Relaxed structures from a DFT study of Bi on Si's site in MoSi2 (P6222)

They can include metastable forms and reference structures, such as a clean host or a free molecule. Learned potentials proposed many of the starting structures, and made any amorphous part.

A periodic cell (BiMo24Si47, net moment 1 μB), relaxed in DD-RSH-CAM:
72
Lattice="0 -7.9397 -6.5772 0 -7.9397 6.5772 -9.1679 0 -6.5772" pbc="T T T"
Si -8.013 -8.603 -10.958
Mo -8.011 -9.915 -8.777
Si -5.71 -8.587 -8.774
Si -8.042 -7.289 -8.766
Mo -5.715 -5.947 -8.754
Si -7.994 -4.61 -8.749
Bi -9.157 -14.602 -6.572
Si -6.778 -13.157 -6.554
Mo -4.574 -11.894 -6.576
Mo -9.165 -11.83 -6.574
Si -6.865 -10.584 -6.577
Si -4.606 -9.248 -6.588
Mo -2.384 -7.979 -6.574
Mo -6.88 -7.948 -6.572
Si -9.158 -6.651 -6.579
Si -4.585 -6.659 -6.582
Si -6.875 -5.269 -6.578
Mo -4.587 -3.961 -6.568
Si -6.848 -2.665 -6.578
Si -5.707 -15.218 -4.383
Si -5.723 -12.55 -4.358
Si -7.996 -11.258 -4.376
Si -3.417 -11.252 -4.389
Mo -5.723 -9.919 -4.383
Mo -1.143 -9.937 -4.373
Si -8.039 -8.627 -4.419
Si -3.481 -8.611 -4.386
Si -5.715 -7.286 -4.391
Mo -8.006 -5.952 -4.406
Mo -3.438 -5.954 -4.389
Si -5.739 -4.617 -4.383
Si -1.162 -4.614 -4.372
Si -7.998 -3.317 -4.379
Si -3.422 -3.315 -4.385
Mo -5.72 -1.991 -4.382
Mo -7.972 -13.839 -4.292
Si -1.225 -7.349 -4.253
Mo -1.192 -13.856 -2.283
Si -7.948 -7.348 -2.327
Si -3.471 -15.223 -2.202
Si -3.435 -12.552 -2.217
Si -5.753 -11.256 -2.188
Si -1.174 -11.261 -2.198
Mo -8.027 -9.939 -2.208
Mo -3.434 -9.928 -2.2
Si -5.671 -8.613 -2.191
Si -1.119 -8.626 -2.155
Si -3.453 -7.288 -2.185
Mo -5.721 -5.952 -2.194
Mo -1.164 -5.954 -2.171
Si -7.994 -4.613 -2.199
Si -3.418 -4.619 -2.193
Si -5.748 -3.314 -2.194
Si -1.175 -3.32 -2.197
Mo -3.446 -1.992 -2.207
Si -2.386 -13.155 -0.025
Si -2.279 -10.585 -0.003
Si -4.564 -9.255 0.005
Si -0.004 -9.242 -0.001
Mo -6.767 -8.001 -0.014
Mo -2.275 -7.944 0.009
Si -4.56 -6.662 0.001
Si -2.304 -5.268 -0.002
Mo 0 -3.975 0.007
Si -2.303 -2.663 -0.007
Si -0.004 -1.46 -0.002
Mo -1.152 -9.916 2.195
Si -3.45 -8.588 2.195
Si -1.13 -7.291 2.188
Mo -3.456 -5.95 2.175
Si -1.172 -4.61 2.175
Si -1.14 -8.605 4.382

A periodic cell (BiMo24Si47, charge -1), relaxed in DD-RSH-CAM:
72
Lattice="0 -7.9397 -6.5772 0 -7.9397 6.5772 -9.1679 0 -6.5772" pbc="T T T"
Si -8.014 -8.587 -10.964
Mo -8.006 -9.898 -8.779
Si -5.717 -8.569 -8.781
Si -8.05 -7.27 -8.767
Mo -5.72 -5.933 -8.753
Si -8.006 -4.591 -8.745
Bi -9.146 -14.598 -6.564
Mo -4.577 -11.884 -6.577
Si -6.868 -10.577 -6.578
Si -4.613 -9.231 -6.589
Mo -2.406 -7.955 -6.581
Mo -6.888 -7.939 -6.57
Si -9.165 -6.647 -6.577
Si -4.588 -6.649 -6.584
Si -6.879 -5.256 -6.579
Mo -4.588 -3.952 -6.565
Si -6.848 -2.657 -6.589
Si -9.166 -1.452 -6.579
Si -6.771 -13.167 -6.54
Si -5.727 -15.196 -4.408
Si -5.736 -12.537 -4.357
Si -7.998 -11.248 -4.378
Si -3.42 -11.242 -4.391
Mo -5.72 -9.903 -4.381
Mo -1.143 -9.939 -4.37
Si -8.047 -8.617 -4.417
Si -3.481 -8.603 -4.391
Si -5.716 -7.278 -4.391
Mo -8.007 -5.944 -4.406
Mo -3.441 -5.941 -4.39
Si -5.743 -4.605 -4.385
Si -1.167 -4.603 -4.368
Si -8.002 -3.304 -4.379
Si -3.424 -3.304 -4.385
Mo -5.725 -1.979 -4.384
Mo -7.986 -13.793 -4.26
Si -1.226 -7.34 -4.251
Mo -1.186 -13.845 -2.287
Si -7.948 -7.345 -2.325
Si -3.477 -15.208 -2.204
Si -3.434 -12.542 -2.217
Si -1.176 -11.256 -2.198
Si -5.759 -11.247 -2.19
Mo -8.047 -9.94 -2.218
Mo -3.432 -9.923 -2.204
Si -5.669 -8.615 -2.196
Si -1.119 -8.621 -2.16
Si -3.453 -7.279 -2.185
Mo -5.718 -5.94 -2.199
Mo -1.186 -5.949 -2.159
Si -7.991 -4.603 -2.194
Si -3.424 -4.61 -2.193
Si -5.75 -3.301 -2.194
Si -1.184 -3.311 -2.197
Mo -3.455 -1.979 -2.207
Mo -6.734 -8.014 -0.056
Si -2.382 -13.151 -0.028
Mo -0.005 -11.813 -0.004
Si -2.28 -10.577 -0.005
Si -4.56 -9.244 -0.001
Si -0.008 -9.228 -0.004
Mo -2.271 -7.936 0.013
Si -4.564 -6.661 -0.001
Si -2.313 -5.258 0.002
Mo -0.006 -3.965 0.007
Si -2.312 -2.648 -0.007
Mo -1.16 -9.903 2.195
Si -3.459 -8.572 2.194
Si -1.133 -7.283 2.194
Mo -3.467 -5.939 2.18
Si -1.179 -4.599 2.175
Si -1.144 -8.594 4.39
